Magnetic moments of Ca4FeWO8 (Cmmm)

The starting structure is that of Sr4FeMoO8 (Cmmm), with Sr replaced by Ca, and Mo replaced by W.

VASP relaxed the atoms and the lattice in PBE+U, with PBE PAW potentials (O, Ca_pv, Fe_pv, W_sv), a 520 eV cutoff, Gaussian smearing of 0.05 eV, U = 5.3 eV on Fe d, U = 6.2 eV on W d and 4×3×3 k-points along the computed cell's own vectors. r2SCAN was run once at that geometry, with no U, from the same starting spins. The spins are collinear and spin–orbit coupling is left out, so no moment has an orbital part. An atom's moment is the part within a sphere round it, so the atoms' moments needn't add up to the cell's. In a test, such moments on V to Ni lay typically 0.2 to 0.4 μB from measured ordered moments. In a test, a search of spin orders like the one below ended with antiparallel spins for three in four known antiferromagnets, and with parallel ones for seven in eight ferromagnets.

Computing times, on virtual CPUs of a shared server
Method | k-points | Work | Runs | Total CPU time
PBE+U (VASP) | 4×3×3 | 1 cell of 28 atoms, relaxed | 13 | 9.8 h
r2SCAN (VASP) | 4×3×3 | 1 cell of 28 atoms, fixed geometry | 1 | 86 min
A total includes any relaxation, mostly from another method's geometry, and further runs for band edges, spin states, other properties or references, whose cells and meshes can differ.

A machine-learned potential finds that the relaxed structure, once disturbed, distorts and gains about 88 meV per atom or more. The PBE+U formation energy is against the pure elements, each relaxed by the same method but with no U on Fe or W. It includes the fitted corrections of Wang et al. (2021) that the Materials Project uses: −0.687 eV for each O, −2.256 eV for each Fe and −4.438 eV for each W. In a test on known compounds, such values lay typically 0.05 eV per atom from measured enthalpies, and over 0.18 in one case of ten. It doesn't show whether the crystal is stable against other compounds.

The crystal is orthorhombic (Cmmm). Its 28-atom cell in fractional coordinates:
a, b, c = 6.607, 7.948, 7.948 Å; α, β, γ = 90.34°, 72.6°, 72.6°
O 0.6552 0.5862 0.5862
O 0.6675 0.5831 0.0831
O 0.3325 0.4169 0.9169
O 0.3448 0.9138 0.9138
O 0 0.74 0.0028
O 0 0.26 0.9972
O 0 0.5028 0.24
O 0 0.4972 0.76
O 0.6552 0.0862 0.0862
O 0.6675 0.0831 0.5831
O 0.3325 0.9169 0.4169
O 0.3448 0.4138 0.4138
O 0 0.24 0.5028
O 0 0.76 0.4972
O 0 0.0028 0.74
O 0 0.9972 0.26
Ca 0.2978 0.6755 0.6755
Ca 0.288 0.678 0.178
Ca 0.712 0.322 0.822
Ca 0.7022 0.8245 0.8245
Ca 0.2978 0.1755 0.1755
Ca 0.288 0.178 0.678
Ca 0.712 0.822 0.322
Ca 0.7022 0.3245 0.3245
Fe 0 0 0
Fe 0 0.5 0.5
W 0 0.5 0
W 0 0 0.5

Spin moments in μB, in the same order of atoms:
PBE+U: −0.04 0.00 0.00 0.04 0.02 0.02 −0.02 −0.02 0.04 0.00 0.00 −0.04 −0.02 −0.02 0.02 0.02 −0.01 0.00 0.00 0.01 0.01 0.00 0.00 −0.01 3.74 −3.74 0.00 0.00
r2SCAN: −0.10 0.00 0.00 0.10 0.06 0.06 −0.06 −0.06 0.10 0.00 0.00 −0.10 −0.06 −0.06 0.06 0.06 −0.02 0.00 0.00 0.02 0.02 0.00 0.00 −0.02 3.76 −3.76 0.00 0.00

Property | Method and value
Net spin moment of the 28-atom cell | PBE+U gives 0.00 μB, r2SCAN gives 0.00 μB
Formation energy | PBE+U gives −2.753 eV/atom
Volume | PBE+U gives 13.50 Å³ per atom

In PBE+U the state given has antiparallel spins that cancel, and a gap at the computed k-points. Its spins started with sizes of 5 μB on Fe. The cell was doubled to hold this order. The crystal was first relaxed from a start with parallel spins, and two other patterns of signs were then tried at that geometry. The lower lay 3 meV per atom of Fe below the first state, so it was relaxed in its turn and is the one given. The first had parallel spins, with a net moment of 8.00 μB for this cell. So small a difference leaves the true order open. The relaxation kept the symmetry of the atoms and their starting spins. Any distortions of under 0.02 Å were then averaged out.